Tetragonal BaMgRh2N2 from first principles

BaMgRh2N2 was derived from CaRhN (P4/mmm) by replacing 50% of the Ca by Mg in an ordered pattern, then replacing Ca by Ba.

The geometry is from PBEsol (our DFT code, 420 eV cutoff) under symmetry constraints. Values from the hybrid HSE06 (our DFT code), the machine-learned potential PET-OMAD-S and r2SCAN (our DFT code) follow a separate relaxation.

Computing times, on virtual CPUs of a shared AMD EPYC server
Method | k-points | One run
PBEsol (our DFT code) | 7×7×9 | 27 s on 1 CPU
r2SCAN (our DFT code) | 7×7×9 | 20 s on 1 CPU
HSE06 (our DFT code) | 6×6×7 | 56 s on 2 CPUs
HSE12s (our DFT code) | 6×6×7 | 60 s on 2 CPUs
PET-OMAD-S | n/a | under 1 s on 1 CPU
PBEsol+DMFT (w2dynamics) | 12×8×8 | not given
One run is the wall time to compute the 6-atom cell from scratch, at fixed geometry with those k-points, plus any analysis of its bands, orbitals and charges, which differs between methods. DMFT's k-points and times are for primitive cells, which can have fewer atoms, and one run covers its bands and all the iterations of its loop.

A machine-learned potential finds that this structure, once disturbed, distorts and gains at least 215 meV per atom. HSE06 tends to make a metal's bands too wide and its moments too large, so a GGA is often nearer to measurement. The density of states is a broadened average over interpolated bands, and can be 20% or more from the value at the Fermi level itself.

Tetragonal, P4/mmm (No. 123), with a = 5.348 Å, c = 3.709 Å
N 2f (0, 1/2, 0)
Mg 1a (0, 0, 0)
Ba 1c (1/2, 1/2, 0)
Rh 2e (0, 1/2, 1/2)

At 0 K, PBEsol finds it unstable, with imaginary vibration at the zone centre (down to 103i cm⁻¹).

Property | PBEsol | HSE06 | PET-OMAD-S | r2SCAN
Formation energy (eV/atom) | −0.165 | −0.134 | −0.140 | −0.182
Volume per atom (Å³) | 17.68 | 18.20 | 17.46 | 18.18
Bulk modulus (GPa) | 100 | 98 | 106 | 98
Density of states at E_F (states/eV per atom) | 0.39 | 0.27 | n/a | 0.35
Shear modulus (GPa) | 36 | 36 | 45 | 36
Highest phonon at Γ (cm⁻¹) | 839 | 864 | 814 | 825

It has no band gap in PBEsol, and the states at the Fermi level are mainly Rh d and N p. It has none in HSE06 or HSE12s either. Local-orbital WC in the program SIESTA disagrees on the formation energy, giving −0.346 eV/atom. Dynamical mean-field theory (PBEsol+DMFT in w2dynamics; U = 4.5 eV and J = 0.67 eV on Rh d; a static U of 6 eV on N p) describes the paramagnet at 600 K. Such results depend on U and J, and some true Mott insulators stay metals. The paramagnet is a Fermi liquid. It has a mass enhancement of 1.1 and no large unscreened d moment.